MgCo5Ga4 (P4/mmm)

The starting structure is a calculated one from the Alexandria database (agm003644670).

How was it computed?
We optimised the atoms and lattice with plane-wave r2SCAN in our DFT code, keeping the symmetry. We then ran the hybrid HSE06 (our DFT code) on the result. For comparison we relaxed it with PBEsol (our DFT code) and the machine-learned potential MACE-MPA-0.

Computing times, on virtual CPUs of a shared AMD EPYC server
Method | k-points | One run
r2SCAN (our DFT code) | 10×10×2 | 63 s on 1 CPU
r2SCAN (VASP) | 10×10×2 | not given
PBEsol (our DFT code) | 10×10×2 | 42 s on 1 CPU
r2SCAN+rVV10 (our DFT code) | 10×10×2 | 46 s on 1 CPU
HSE06 (our DFT code) | 10×10×2 | 64 s on 4 CPUs
HISS (our DFT code) | 10×10×2 | 87 s on 4 CPUs
MACE-MPA-0 | n/a | under 1 s on 1 CPU
One run is the wall time to compute the 10-atom cell from scratch, at fixed geometry with those k-points, plus any analysis of its bands, orbitals and charges, which differs between methods.

The properties listed below are for a state with no moment on Co. HSE06 tends to make a metal's bands too wide and its moments too large, so a GGA is often nearer to measurement. The density of states is a broadened average over interpolated bands, and can be 20% or more from the value at the Fermi level itself.

Where are the atoms?
The crystal is tetragonal, P4/mmm (No. 123), with a = 2.871 Å, c = 14.352 Å. Its sites are Mg 1a (0, 0, 0); Co 1d (1/2, 1/2, 1/2), 2h (1/2, 1/2, 0.1134), 2h (1/2, 1/2, 0.3051); Ga 2g (0, 0, 0.2028), 2g (0, 0, 0.4012).

What is known of its stability?
At 0 K, PBEsol finds no imaginary vibration at the zone centre.

What does the calculation predict?
Formation energy (eV/atom): r2SCAN gives −0.110, PBEsol gives −0.255, MACE-MPA-0 gives −0.227
Volume per atom (Å³): r2SCAN gives 11.83, PBEsol gives 11.78, MACE-MPA-0 gives 12.32
Bulk modulus (GPa): PBEsol gives 170, MACE-MPA-0 gives 153
Density of states at E_F (states/eV per atom): r2SCAN gives 0.34, HSE06 gives 0.18, PBEsol gives 0.40
Shear modulus (GPa): PBEsol gives 93, MACE-MPA-0 gives 72
Debye temperature from elasticity (K): PBEsol gives 483, MACE-MPA-0 gives 432
Highest phonon at Γ (cm⁻¹): PBEsol gives 336, MACE-MPA-0 gives 297

It has no band gap in r2SCAN, and the states at the Fermi level are mainly Co d. It has none in HSE06 or HISS either.